Relaxed structures: Cs2IrCl4Br2

Films of Cs2IrCl4Br2 were cut with (100) or (101) faces. Each has the bulk's composition, and bare surfaces. Indices refer to the conventional cell of the ordered crystal (I4/mmm). The in-plane lattice was held at the bulk's, and all atoms relaxed.

The (100) surface of Cs2IrCl4Br2 (I4/mmm), 11.1 Å film, spin-polarized, relaxed in r2SCAN:
27
Lattice="7.5686 0 0 0 9.9195 0 0 0 23.6889" pbc="T T F"
Cl 2.112 4.96 6.461
Cl 5.457 4.96 6.461
Br 3.784 2.487 8.08
Cs 0 2.6 8.148
Ir 3.784 4.96 8.085
Cs 0 7.32 8.148
Br 3.784 7.432 8.08
Cl 2.124 4.96 9.761
Cl 5.445 4.96 9.761
Cl 1.65 0 10.168
Cl 5.919 0 10.168
Ir 0 0 11.844
Br 0 2.475 11.844
Cs 3.784 2.458 11.844
Br 0 7.445 11.844
Cs 3.784 7.462 11.844
Cl 1.65 0 13.521
Cl 5.919 0 13.521
Cl 2.124 4.96 13.928
Cl 5.445 4.96 13.928
Cs 0 2.6 15.541
Cs 0 7.32 15.541
Br 3.784 2.487 15.609
Ir 3.784 4.96 15.604
Br 3.784 7.432 15.609
Cl 2.112 4.96 17.228
Cl 5.457 4.96 17.228

The (100) surface of Cs2IrCl4Br2 (I4/mmm), 11.1 Å film, spin-polarized, relaxed in PBEsol:
27
Lattice="7.402 0 0 0 9.893 0 0 0 23.6889" pbc="T T F"
Cl 2.04 4.946 6.582
Cl 5.362 4.946 6.582
Br 3.701 2.479 8.164
Cs 0 2.593 8.249
Ir 3.701 4.946 8.186
Cs 0 7.3 8.249
Br 3.701 7.414 8.164
Cl 2.066 4.946 9.851
Cl 5.336 4.946 9.851
Cl 1.634 0 10.184
Cl 5.768 0 10.184
Ir 0 0 11.844
Cs 3.701 2.437 11.844
Br 0 2.466 11.844
Br 0 7.427 11.844
Cs 3.701 7.456 11.844
Cl 1.634 0 13.505
Cl 5.768 0 13.505
Cl 2.066 4.946 13.838
Cl 5.336 4.946 13.838
Cs 0 2.593 15.44
Cs 0 7.3 15.44
Br 3.701 2.479 15.525
Ir 3.701 4.946 15.503
Br 3.701 7.414 15.525
Cl 2.04 4.946 17.107
Cl 5.362 4.946 17.107

The (101) surface of Cs2IrCl4Br2 (I4/mmm), 11.9 Å film, spin-polarized, relaxed in r2SCAN:
18
Lattice="7.2963 0.0403 0 -3.4067 6.4523 0 0 0 21.89" pbc="T T F"
Br 1.774 3.349 6.4
Cs 7.1 0.158 6.531
Cl 3.467 0.39 6.621
Cl 5.181 3.251 6.621
Ir 3.461 2.338 7.91
Cl 1.748 1.435 9.235
Cl 3.449 4.275 9.235
Br 5.152 1.325 9.432
Cs -0.18 4.519 9.446
Cs 3.249 2.465 12.445
Br -2.083 5.66 12.458
Cl -0.38 2.71 12.655
Cl 1.321 5.549 12.655
Ir -0.392 4.646 13.98
Cl 3.008 0.142 15.269
Cl 5.184 3.773 15.269
Cs 6.672 0.415 15.359
Br 1.295 3.636 15.491

The (101) surface of Cs2IrCl4Br2 (I4/mmm), 11.9 Å film, spin-polarized, relaxed in PBEsol:
18
Lattice="7.2016 0 0 -3.3975 6.3498 0 0 0 21.89" pbc="T T F"
Br 1.723 3.282 6.474
Cs 6.989 0.128 6.62
Cl 3.4 0.354 6.68
Cl 5.096 3.185 6.68
Ir 3.398 2.279 7.977
Cl 1.699 1.384 9.291
Cl 3.385 4.199 9.291
Cs -0.197 4.432 9.447
Br 5.078 1.272 9.477
Cs 3.188 2.404 12.443
Br -2.087 5.564 12.413
Cl -0.395 2.638 12.599
Cl 1.292 5.453 12.599
Ir -0.407 4.558 13.913
Cl 2.988 0.134 15.21
Cl 5.096 3.652 15.21
Cs 6.601 0.36 15.27
Br 1.268 3.555 15.416
